Relaxed structures: TiNb2Ga4

One point defect at a time was put into TiNb2Ga4: Ti vacancy; Ga vacancy. The perfect cell has 28 atoms. Its lattice was held, and the atoms relaxed.

TiNb2Ga4 (I4/mmm), relaxed in r2SCAN+SOC:
{"group": "I4/mmm", "cell": {"a": 6.488, "c": 5.534}, "sites": [["Ga", "8h", 0.2009, 0.2009, 0.5], ["Nb", "4d", 0, 0.5, 0.25], ["Ti", "2a", 0, 0, 0]]}

A neutral Ti vacancy in TiNb2Ga4 (I4/mmm), 28-atom cell, relaxed in r2SCAN:
{"group": "I4/mmm", "cell": {"a": 9.174, "c": 11.07}, "sites": [["Ga", "8i", 0, 0.2634, 0], ["Ga", "8j", 0, 0.313, 0.5], ["Ga", "16n", 0, 0.2036, 0.2483], ["Nb", "16m", 0.2458, 0.2458, 0.3759], ["Ti", "2b", 0, 0, 0.5], ["Ti", "4d", 0, 0.5, 0.25]]}

A neutral Ti vacancy in TiNb2Ga4 (I4/mmm), 28-atom cell, relaxed in PBEsol:
{"group": "I4/mmm", "cell": {"a": 9.123, "c": 11.006}, "sites": [["Ga", "8i", 0, 0.2596, 0], ["Ga", "8j", 0, 0.3135, 0.5], ["Ga", "16n", 0, 0.2043, 0.2486], ["Nb", "16m", 0.2458, 0.2458, 0.3758], ["Ti", "2b", 0, 0, 0.5], ["Ti", "4d", 0, 0.5, 0.25]]}

A neutral Ti vacancy in TiNb2Ga4 (I4/mmm), 28-atom cell, relaxed in r2SCAN+SOC:
{"group": "I4/mmm", "cell": {"a": 9.175, "c": 11.069}, "sites": [["Ga", "8i", 0, 0.2635, 0], ["Ga", "8j", 0, 0.3129, 0.5], ["Ga", "16n", 0, 0.2036, 0.2483], ["Nb", "16m", 0.2458, 0.2458, 0.3759], ["Ti", "2b", 0, 0, 0.5], ["Ti", "4d", 0, 0.5, 0.25]]}

A neutral Ga vacancy in TiNb2Ga4 (I4/mmm), 28-atom cell, relaxed in r2SCAN:
{"group": "Imm2", "cell": {"a": 9.174, "b": 11.07, "c": 9.174}, "sites": [["Ga", "2a", 0, 0, 0.7039], ["Ga", "2b", 0, 0.5, 0.3029], ["Ga", "2b", 0, 0.5, 0.7054], ["Ga", "4c", 0.1891, 0, 0.4947], ["Ga", "4c", 0.2004, 0.5, 0.5009], ["Ga", "4d", 0, 0.2518, 0.1993], ["Ga", "4d", 0, 0.2585, 0.7982], ["Ga", "8e", 0.2012, 0.2561, 0.9985], ["Nb", "8e", 0.2396, 0.1243, 0.2478], ["Nb", "8e", 0.248, 0.1243, 0.7503], ["Ti", "2a", 0, 0, 0.0076], ["Ti", "2b", 0, 0.5, 0.0079], ["Ti", "4d", 0, 0.2608, 0.5006]]}

A neutral Ga vacancy in TiNb2Ga4 (I4/mmm), 28-atom cell, relaxed in PBEsol:
{"group": "Imm2", "cell": {"a": 9.123, "b": 11.006, "c": 9.123}, "sites": [["Ga", "2a", 0, 0, 0.7084], ["Ga", "2b", 0, 0.5, 0.3017], ["Ga", "2b", 0, 0.5, 0.7058], ["Ga", "4c", 0.1867, 0, 0.4948], ["Ga", "4c", 0.2012, 0.5, 0.5006], ["Ga", "4d", 0, 0.252, 0.1995], ["Ga", "4d", 0, 0.2586, 0.7968], ["Ga", "8e", 0.2017, 0.2552, 0.9983], ["Nb", "8e", 0.2395, 0.124, 0.248], ["Nb", "8e", 0.2483, 0.1244, 0.7498], ["Ti", "2a", 0, 0, 0.0106], ["Ti", "2b", 0, 0.5, 0.0071], ["Ti", "4d", 0, 0.2591, 0.5]]}

A neutral Ga vacancy in TiNb2Ga4 (I4/mmm), 28-atom cell, relaxed in r2SCAN+SOC:
{"group": "Imm2", "cell": {"a": 9.175, "b": 11.069, "c": 9.175}, "sites": [["Ga", "2a", 0, 0, 0.7038], ["Ga", "2b", 0, 0.5, 0.303], ["Ga", "2b", 0, 0.5, 0.7054], ["Ga", "4c", 0.1891, 0, 0.4948], ["Ga", "4c", 0.2005, 0.5, 0.5009], ["Ga", "4d", 0, 0.2518, 0.1992], ["Ga", "4d", 0, 0.2584, 0.7982], ["Ga", "8e", 0.2012, 0.2561, 0.9985], ["Nb", "8e", 0.2396, 0.1243, 0.2478], ["Nb", "8e", 0.248, 0.1243, 0.7503], ["Ti", "2a", 0, 0, 0.0075], ["Ti", "2b", 0, 0.5, 0.0079], ["Ti", "4d", 0, 0.2607, 0.5006]]}
